Relaxed structures from a DFT study of Sn on Zr's site in Pb2ZrTiO6 (R3m)

They can include metastable forms and reference structures, such as a clean host or a free molecule. Learned potentials proposed many of the starting structures, and made any amorphous part.

A periodic cell (36 O, 12 Pb, 1 Sn, 6 Ti and 5 Zr atoms), relaxed in DD-RSH-CAM:
60
Lattice="5.7339 -6.621 -4.7477 -2.867 8.2762 -4.7477 5.7339 6.621 4.7477" pbc="T T T"
O 4.177 2.383 -7.657
Ti 2.907 1.675 -6.246
O 5.711 -1.676 -5.343
O 4.23 0.813 -5.311
O 2.793 3.288 -5.325
O 1.432 5.814 -5.338
O 4.304 5.775 -5.316
O 7.121 5.752 -5.341
Pb 0.09 3.27 -4.751
Pb 2.989 -1.605 -4.74
Pb 5.776 3.34 -4.749
Pb 8.517 8.294 -4.734
Zr 5.82 0.006 -3.871
Zr 2.888 4.981 -3.868
Zr 8.632 4.959 -3.895
O 1.479 9.117 -2.959
O 4.277 -0.895 -2.91
O 7.262 -0.933 -2.867
O 5.666 1.734 -2.872
O 1.313 4.087 -2.89
O 4.334 4.051 -2.875
O 7.051 4.075 -2.887
O 2.749 6.723 -2.868
O 8.471 6.687 -2.871
O 7.185 9.017 -2.897
O 4.19 9.027 -2.848
Pb 3.076 1.679 -2.464
Pb 5.632 -3.213 -2.411
Pb 8.798 1.74 -2.434
Pb 0.122 6.666 -2.426
Pb 5.916 6.691 -2.439
Ti 2.793 -1.678 -1.481
Ti 8.564 -1.618 -1.472
Ti 0.044 3.316 -1.493
Ti 5.791 3.333 -1.493
Ti 2.93 8.25 -1.477
O 2.922 0.02 -0.58
O 8.63 -0.039 -0.561
O 1.426 2.479 -0.557
O 4.284 2.479 -0.591
O 7.142 2.491 -0.56
O 10.053 2.463 -0.571
O 5.712 4.943 -0.565
O 1.396 7.472 -0.596
O 7.134 7.468 -0.577
O 2.793 9.915 -0.59
O 4.242 7.462 -0.532
O 4.344 12.445 -0.491
Pb 5.61 0.028 -0.002
Pb 2.972 4.906 0.011
Sn 2.785 1.628 0.775
Zr 8.535 1.681 0.893
Zr 5.789 6.581 0.905
O 2.966 3.361 1.801
O 8.658 3.401 1.903
O 4.233 5.723 1.869
O 7.302 5.75 1.894
O 5.681 8.352 1.874
O 4.313 10.64 1.895
Pb 5.426 3.167 2.264

A periodic cell (36 O, 12 Pb, 1 Sn, 6 Ti and 5 Zr atoms, charge -2), relaxed in DD-RSH-CAM:
60
Lattice="5.7339 -6.621 -4.7477 -2.867 8.2762 -4.7477 5.7339 6.621 4.7477" pbc="T T T"
O 4.179 2.017 -7.416
Ti 2.909 1.626 -6.145
O 5.665 -1.627 -5.363
O 1.485 5.725 -5.4
O 2.848 3.272 -5.296
O 4.364 5.783 -5.286
O 7.234 5.902 -5.266
O 4.18 0.72 -5.147
Pb 3.038 -1.675 -4.768
Pb 5.661 3.261 -4.654
Pb 8.546 8.194 -4.617
Zr 5.801 -0.028 -3.856
Zr 8.549 4.938 -3.884
Zr 2.851 4.991 -3.897
O 1.249 4.194 -2.999
O 4.349 -1.044 -2.924
O 7.301 -0.913 -2.864
O 5.753 1.726 -2.891
O 4.323 4.063 -2.903
O 7.008 4.087 -2.907
O 2.74 6.738 -2.907
O 7.241 9.059 -2.894
O 1.623 9.16 -2.87
O 8.403 6.614 -2.804
O 4.25 9.011 -2.833
Pb 5.483 -3.31 -2.47
Pb 8.843 1.497 -2.48
Pb 0.012 6.562 -2.414
Pb 5.819 6.659 -2.403
Pb 2.695 11.423 -2.431
Pb 2.96 1.704 -2.275
Ti -0.053 3.343 -1.576
Ti 2.809 -1.7 -1.519
Ti 8.573 -1.682 -1.454
Ti 5.818 3.312 -1.47
Ti 2.868 8.231 -1.51
O 1.359 2.571 -0.902
O 3.097 -0.124 -0.668
O 4.41 2.484 -0.659
O 8.688 0.037 -0.586
O 10.017 2.51 -0.598
O 5.689 4.969 -0.552
O 1.393 7.439 -0.607
O 4.219 7.399 -0.593
O 7.062 7.447 -0.592
O 2.825 9.916 -0.581
O 7.149 2.518 -0.51
O 4.364 12.43 -0.495
Pb 5.5 0.07 -0.029
Pb 5.707 9.96 -0.037
Pb 3.037 4.945 0.063
Zr 8.539 1.609 0.843
Zr 5.839 6.605 0.872
Sn 2.702 1.679 1.091
O 5.596 8.406 1.761
O 4.344 10.734 1.824
O 8.721 3.361 1.862
O 7.324 5.737 1.889
O 4.225 5.941 1.852
O 3.223 3.59 2.013

A periodic cell (36 O, 12 Pb, 1 Sn, 6 Ti and 5 Zr atoms, charge +1, net moment 1 μB), relaxed in DD-RSH-CAM:
60
Lattice="5.7339 -6.621 -4.7477 -2.867 8.2762 -4.7477 5.7339 6.621 4.7477" pbc="T T T"
O 4.125 2.496 -7.684
Ti 2.916 1.67 -6.238
O 5.666 -1.659 -5.351
O 4.277 0.858 -5.333
O 2.818 3.301 -5.319
O 1.409 5.804 -5.327
O 4.292 5.78 -5.325
O 7.143 5.792 -5.332
Pb 5.801 3.279 -4.777
Pb 0.08 3.37 -4.759
Pb 2.921 -1.615 -4.712
Pb 8.586 8.265 -4.726
Zr 5.796 -0.031 -3.888
Zr 8.606 4.946 -3.894
Zr 2.895 5.007 -3.854
O 7.233 -0.939 -2.857
O 4.185 -0.814 -2.872
O 5.663 1.722 -2.897
O 4.322 4.038 -2.851
O 7.047 4.067 -2.87
O 1.289 4.174 -2.891
O 8.538 6.692 -2.884
O 2.776 6.783 -2.898
O 7.161 8.985 -2.869
O 1.383 9.059 -2.867
O 4.158 9.063 -2.89
Pb 3.137 1.679 -2.527
Pb 5.831 -3.34 -2.41
Pb 8.68 1.737 -2.411
Pb 0.087 6.519 -2.396
Pb 5.943 6.7 -2.437
Ti 2.899 -1.636 -1.466
Ti 8.608 -1.642 -1.49
Ti 0.001 3.281 -1.511
Ti 5.759 3.351 -1.486
Ti 2.964 8.221 -1.454
O 8.522 -0.048 -0.56
O 4.267 2.427 -0.583
O 7.131 2.446 -0.59
O 1.389 2.516 -0.575
O 10.021 2.455 -0.579
O 1.444 7.418 -0.574
O 7.189 7.42 -0.567
O 2.775 9.891 -0.605
O 4.304 12.395 -0.566
O 2.843 0.001 -0.514
O 5.71 4.918 -0.544
O 4.308 7.46 -0.55
Pb 5.901 0.039 -0.101
Pb 2.963 4.908 0.022
Sn 2.755 1.675 0.708
Zr 8.588 1.695 0.908
Zr 5.772 6.648 0.909
O 2.872 3.345 1.806
O 8.601 3.417 1.887
O 4.222 5.727 1.879
O 7.21 5.697 1.904
O 5.711 8.394 1.875
O 4.325 10.666 1.872
Pb 5.774 3.441 2.333

A periodic cell (36 O, 12 Pb, 1 Sn, 6 Ti and 5 Zr atoms, charge +4), relaxed in DD-RSH-CAM:
60
Lattice="5.7339 -6.621 -4.7477 -2.867 8.2762 -4.7477 5.7339 6.621 4.7477" pbc="T T T"
O 4.29 2.358 -7.691
Pb 2.811 4.787 -7.191
Ti 2.907 1.622 -6.206
O 5.705 -1.636 -5.366
O 1.318 5.57 -5.409
O 4.218 0.756 -5.282
O 2.909 3.256 -5.29
O 7.107 5.706 -5.291
O 4.242 5.919 -5.264
Pb 5.829 3.204 -4.887
Pb 3.086 -1.621 -4.828
Pb 0.065 3.369 -4.814
Pb 8.468 8.288 -4.718
Zr 5.914 -0.109 -3.871
Zr 2.828 5.002 -3.865
Zr 8.587 4.96 -3.83
O 4.343 -1.129 -2.872
O 7.466 -0.935 -2.884
O 5.582 1.645 -2.893
O 1.303 4.024 -2.894
O 7.065 3.978 -2.874
O 4.27 4.063 -2.855
O 2.611 6.771 -2.855
O 4.049 8.922 -2.946
O 7.191 9.227 -2.851
O 1.72 -0.708 -2.772
O 8.417 6.706 -2.832
Pb 3.159 1.866 -2.74
O 1.097 10.588 -2.661
Pb 8.776 1.796 -2.441
Pb 5.92 6.498 -2.414
Pb 0.034 6.602 -2.435
Pb 2.968 11.779 -2.153
Ti 2.921 -1.56 -1.503
Ti -0.004 3.319 -1.512
Ti 5.8 3.258 -1.537
Ti 3.034 8.139 -1.453
Ti 8.536 -1.648 -1.404
O 2.939 10.002 -0.74
O 7.025 2.313 -0.609
O 4.148 2.514 -0.615
O 5.761 4.901 -0.628
O 1.37 7.608 -0.614
O 8.651 -0.034 -0.55
O 1.28 2.45 -0.533
O 9.888 2.621 -0.51
O 4.243 7.325 -0.472
O 7.154 7.476 -0.547
O 4.182 12.563 -0.53
O 3.147 -0.123 -0.396
Pb 5.868 -0.053 -0.221
Pb 3.269 4.844 -0.143
Sn 2.7 1.595 0.54
Zr 8.461 1.632 0.888
Zr 5.944 6.636 0.949
O 2.877 3.251 1.917
O 7.911 3.325 1.927
O 4.68 5.209 1.865
O 4.328 10.693 1.892
O 5.542 8.29 1.961

A periodic cell (36 O, 12 Pb, 1 Sn, 6 Ti and 5 Zr atoms, charge +3, net moment 1 μB), relaxed in DD-RSH-CAM:
60
Lattice="5.7339 -6.621 -4.7477 -2.867 8.2762 -4.7477 5.7339 6.621 4.7477" pbc="T T T"
O 4.26 2.363 -7.761
Pb 2.778 4.843 -7.175
Ti 2.884 1.612 -6.209
O 5.642 -1.644 -5.357
O 1.44 5.659 -5.373
O 4.237 0.814 -5.29
O 2.868 3.253 -5.304
O 7.132 5.803 -5.293
O 4.278 5.909 -5.249
Pb 3.077 -1.674 -4.815
Pb 5.857 3.18 -4.767
Pb 0.092 3.396 -4.792
Pb 8.48 8.194 -4.706
Zr 5.881 -0.106 -3.877
Zr 8.614 4.914 -3.944
Zr 2.879 5.032 -3.876
O 4.283 -0.966 -2.889
O 5.617 1.687 -2.86
O 1.276 4.124 -2.912
O 8.483 6.66 -2.865
O 2.669 6.814 -2.889
O 4.064 9.066 -2.86
O 7.228 9.053 -2.872
O 7.309 -0.963 -2.839
Pb 3.228 1.83 -2.751
O 4.244 4.018 -2.819
O 7.021 4.065 -2.822
O 0.703 10.574 -2.584
Pb 8.832 1.771 -2.478
Pb 6.003 6.497 -2.434
Pb 0.023 6.552 -2.436
Ti 2.949 -1.684 -1.541
Ti -0.009 3.313 -1.537
Ti 5.814 3.28 -1.478
Ti 8.618 -1.558 -1.421
Ti 3.032 8.185 -1.416
O 1.315 2.515 -0.578
O 9.961 2.534 -0.56
O 1.373 7.506 -0.632
O 3.072 -0.178 -0.48
O 8.583 0.012 -0.515
O 7.075 2.444 -0.517
O 4.172 2.451 -0.541
O 5.657 4.905 -0.549
O 4.253 7.323 -0.487
O 7.176 7.409 -0.544
O 2.778 9.831 -0.536
O 4.345 12.328 -0.546
Pb 5.929 -0.101 -0.185
Pb 3.196 4.993 -0.179
Sn 2.654 1.507 0.414
Zr 8.556 1.642 0.912
Zr 5.841 6.612 0.96
O 8.61 3.366 1.901
O 4.267 5.607 1.869
O 5.605 8.344 1.909
O 4.301 10.645 1.885
O 2.783 3.329 1.983
O 7.255 5.655 1.964
Pb 5.969 3.471 2.288

A periodic cell (36 O, 12 Pb, 1 Sn, 6 Ti and 5 Zr atoms, charge +4), relaxed in DD-RSH-CAM:
60
Lattice="5.7339 -6.621 -4.7477 -2.867 8.2762 -4.7477 5.7339 6.621 4.7477" pbc="T T T"
O 3.624 -0.079 -7.667
O 3.976 2.695 -7.715
Ti 2.855 1.793 -6.255
O 4.529 1.085 -5.459
O 2.638 3.332 -5.354
O 1.486 6.078 -5.342
O 5.459 -1.633 -5.212
O 4.379 5.682 -5.218
O 7.214 5.854 -5.213
Pb 2.881 -1.536 -4.821
Pb 5.79 3.326 -4.842
Zr 2.761 5.075 -3.867
Zr 5.782 0.109 -3.813
Zr 8.662 4.822 -3.844
O 3.915 -0.133 -2.955
O 0.747 1.753 -2.951
O 1.053 8.505 -2.978
O 5.986 1.861 -2.864
O 3.701 3.547 -2.859
O 3.134 -3.172 -2.841
O 7.171 -0.901 -2.778
O 7.002 4.283 -2.775
O 0.956 4.911 -2.839
O 3.164 6.71 -2.797
O 7.147 8.796 -2.836
O 4.11 9.203 -2.775
Pb 5.866 -3.298 -2.467
Pb 5.823 6.589 -2.471
Pb 8.612 1.468 -2.406
Pb 2.845 1.673 -2.256
Pb -0.018 6.738 -2.269
Ti 2.785 -1.768 -1.519
Ti 8.61 -1.656 -1.368
Ti 5.872 3.239 -1.421
Ti -0.112 3.4 -1.399
Ti 3.014 8.196 -1.433
O 2.501 0.138 -0.7
O 4.327 2.217 -0.561
O 1.573 2.735 -0.635
O 7.376 7.246 -0.65
O 1.475 7.27 -0.627
O 4.411 12.207 -0.604
O 8.509 -0.046 -0.472
O 10.196 2.344 -0.507
O 7.203 2.562 -0.466
O 5.572 4.898 -0.55
O 2.673 9.849 -0.529
O 4.394 7.627 -0.422
Pb 5.67 -0.028 -0.03
Pb 2.9 4.882 0.018
Pb 5.741 9.877 -0.05
Sn 2.777 1.627 0.812
Zr 5.812 6.534 0.882
Zr 8.606 1.643 0.978
O 2.995 3.338 1.877
O 7.152 5.469 1.859
O 4.33 10.301 1.888
O 4.244 5.884 1.966
Pb 5.637 3.351 2.32
Pb 5.765 6.594 4.67

A periodic cell (36 O, 12 Pb, 6 Ti and 6 Zr atoms), relaxed in HSE06:
60
Lattice="5.7339 -6.621 -4.7477 -2.867 8.2762 -4.7477 5.7339 6.621 4.7477" pbc="T T T"
O 4.205 2.433 -7.637
Ti 2.928 1.68 -6.248
O 5.716 -1.66 -5.332
O 4.272 0.856 -5.312
O 2.831 3.317 -5.346
O 1.416 5.795 -5.332
O 4.311 5.794 -5.326
O 7.159 5.81 -5.336
Pb 2.959 -1.672 -4.762
Pb 5.806 3.336 -4.781
Pb 0.073 3.35 -4.773
Zr 5.791 0.008 -3.886
Zr 2.908 4.991 -3.885
Zr 8.648 4.983 -3.883
O 4.229 -0.879 -2.891
O 7.245 -0.899 -2.882
O 5.669 1.749 -2.883
O 4.34 4.042 -2.886
O 1.344 4.08 -2.898
O 7.063 4.103 -2.897
O 2.792 6.713 -2.88
O 8.536 6.715 -2.878
O 1.47 9.02 -2.908
O 4.201 9.044 -2.884
O 7.218 9.029 -2.906
Pb 3.069 1.748 -2.481
Pb 8.818 1.676 -2.468
Pb 0.163 6.734 -2.462
Pb 5.899 6.685 -2.458
Pb 5.791 -3.253 -2.44
Ti 2.901 -1.618 -1.501
Ti 8.624 -1.639 -1.503
Ti 0.062 3.347 -1.503
Ti 5.806 3.335 -1.506
Ti 2.927 8.312 -1.504
O 2.882 -0.016 -0.582
O 8.628 0 -0.603
O 1.409 2.491 -0.57
O 4.308 2.475 -0.586
O 7.137 2.498 -0.563
O 10.034 2.491 -0.584
O 5.71 4.97 -0.593
O 1.417 7.464 -0.583
O 4.253 7.456 -0.562
O 7.15 7.474 -0.586
O 2.827 9.928 -0.584
O 4.308 12.407 -0.585
Pb 0.006 0.042 -0.021
Pb 5.72 0.061 -0.018
Pb 2.972 5.021 -0.034
Zr 2.872 1.699 0.85
Zr 8.608 1.664 0.852
Zr 5.803 6.639 0.854
O 8.604 3.398 1.846
O 4.23 5.753 1.844
O 2.862 3.412 1.863
O 7.235 5.701 1.864
O 5.66 8.362 1.867
O 4.36 10.687 1.858
Pb 5.808 3.411 2.311

A periodic cell (36 O, 12 Pb, 6 Ti and 6 Zr atoms), relaxed in DD-RSH-CAM:
60
Lattice="5.7339 -6.621 -4.7477 -2.867 8.2762 -4.7477 5.7339 6.621 4.7477" pbc="T T T"
O 4.213 2.403 -7.611
Ti 2.911 1.673 -6.229
O 5.716 -1.663 -5.329
O 4.274 0.827 -5.308
O 2.847 3.295 -5.323
O 1.433 5.796 -5.333
O 4.338 5.809 -5.286
O 7.168 5.789 -5.337
Pb 2.991 -1.66 -4.739
Pb 0.005 3.312 -4.729
Pb 5.723 3.315 -4.703
Pb 8.551 8.246 -4.714
Pb 2.788 8.293 -4.731
Zr 8.606 4.94 -3.852
Zr 2.871 4.974 -3.869
Zr 5.793 0.009 -3.849
O 4.277 -0.91 -2.892
O 7.287 -0.877 -2.862
O 5.71 1.754 -2.866
O 1.338 4.095 -2.881
O 4.341 4.059 -2.885
O 7.045 4.123 -2.865
O 2.785 6.728 -2.876
O 8.534 6.706 -2.885
O 4.209 9.036 -2.871
O 1.514 9.105 -2.892
O 7.24 9.061 -2.892
Pb 5.521 -3.28 -2.433
Pb 8.808 1.513 -2.443
Pb 2.971 1.732 -2.382
Pb 0.076 6.597 -2.387
Pb 5.843 6.637 -2.406
Pb 2.76 11.518 -2.386
Ti 8.563 -1.691 -1.479
Ti 2.819 -1.64 -1.478
Ti 0.021 3.308 -1.486
Ti 5.794 3.305 -1.47
Ti 2.904 8.256 -1.485
O 2.919 -0.006 -0.569
O 8.65 -0.006 -0.587
O 1.438 2.493 -0.582
O 4.307 2.494 -0.578
O 10.062 2.494 -0.573
O 5.709 4.968 -0.571
O 1.436 7.451 -0.579
O 4.272 7.461 -0.561
O 7.164 7.455 -0.592
O 2.857 9.929 -0.582
O 4.329 12.423 -0.554
O 7.131 2.501 -0.526
Pb 2.968 4.974 0.013
Zr 8.566 1.639 0.868
Zr 2.826 1.661 0.894
Zr 5.825 6.601 0.878
O 4.235 5.817 1.847
O 2.95 3.425 1.87
O 8.69 3.391 1.873
O 7.301 5.732 1.89
O 5.687 8.37 1.867
O 4.381 10.713 1.878
